Trigonal Ca3GdRh20Sb6 from first principles

The starting structure is that of Ca2Au10Bi3 (R3m), with the Ca on one of its sites replaced by Gd, Au replaced by Rh, and Bi replaced by Sb.

VASP relaxed the atoms and the lattice in PBE+U, with PBE PAW potentials (Ca_pv, Rh_pv, Sb, Gd), a 520 eV cutoff, Gaussian smearing of 0.1 eV, U = 6 eV on Gd f and 6×6×6 k-points along the computed cell's own vectors. The spins are collinear and spin–orbit coupling is left out, so no moment has an orbital part. An atom's moment is the part within a sphere round it, so the atoms' moments needn't add up to the cell's.

Computing times, on virtual CPUs of a shared Intel Xeon server
Method | k-points | Work | Runs | Total CPU time
PBE+U (VASP) | 6×6×6 | 1 cell of 30 atoms, relaxed | 3 | 30 h
A total includes any relaxation, mostly from another method's geometry, and further runs for band edges, spin states, other properties or references, whose cells and meshes can differ.

A machine-learned potential finds that the relaxed structure, once disturbed, distorts and gains about 57 meV per atom or more. The PBE+U formation energy is against the pure elements, each relaxed by the same method, and has no fitted corrections. In a test on known compounds, such values lay typically 0.05 eV per atom from measured enthalpies, and over 0.18 in one case of ten. It doesn't show whether the crystal is stable against other compounds.

Property | Method and value
Net spin moment of the 30-atom cell | PBE+U gives 6.93 μB
Formation energy | PBE+U gives −0.190 eV/atom
Volume | PBE+U gives 17.64 Å³ per atom

In PBE+U the state given has parallel spins, and no gap or one of under 0.1 eV. Its spins started with sizes of 7 μB on Gd. The crystal was relaxed from a start with parallel spins. No other order was tried, so the true one is left open. The relaxation kept the symmetry of the atoms and their starting spins. Any distortions of under 0.02 Å were then averaged out.

The crystal is trigonal, R3m (No. 160, hexagonal axes), with a = 5.313 Å, c = 64.944 Å. These and the sites are of the conventional cell, and the computed one has 30 atoms.

Element | Site | Position | Spin moment in PBE+U (μB)
Ca | 3a | 0, 0, 0.0513 | 0.00
Ca | 3a | 0, 0, 0.8497 | 0.00
Ca | 3a | 0, 0, 0.2506 | 0.00
Rh | 9b | 0.5019, 0.0037, 0.0253 | 0.00
Rh | 9b | 0.3359, 0.1680, 0.0926 | −0.05
Rh | 9b | 0.1664, 0.3328, 0.1583 | −0.02
Rh | 9b | 0.5013, 0.0027, 0.2249 | 0.00
Rh | 9b | 0.3360, 0.1680, 0.2935 | 0.00
Rh | 3a | 0, 0, 0.7264 | −0.01
Rh | 3a | 0, 0, 0.1257 | −0.04
Rh | 3a | 0, 0, 0.5254 | 0.00
Rh | 3a | 0, 0, 0.9264 | 0.00
Rh | 3a | 0, 0, 0.3264 | 0.00
Sb | 3a | 0, 0, 0.5933 | 0.00
Sb | 3a | 0, 0, 0.1996 | 0.00
Sb | 3a | 0, 0, 0.8006 | 0.00
Sb | 3a | 0, 0, 0.0023 | 0.00
Sb | 3a | 0, 0, 0.3956 | 0.00
Sb | 3a | 0, 0, 0.6441 | 0.00
Gd | 3a | 0, 0, 0.4488 | 6.89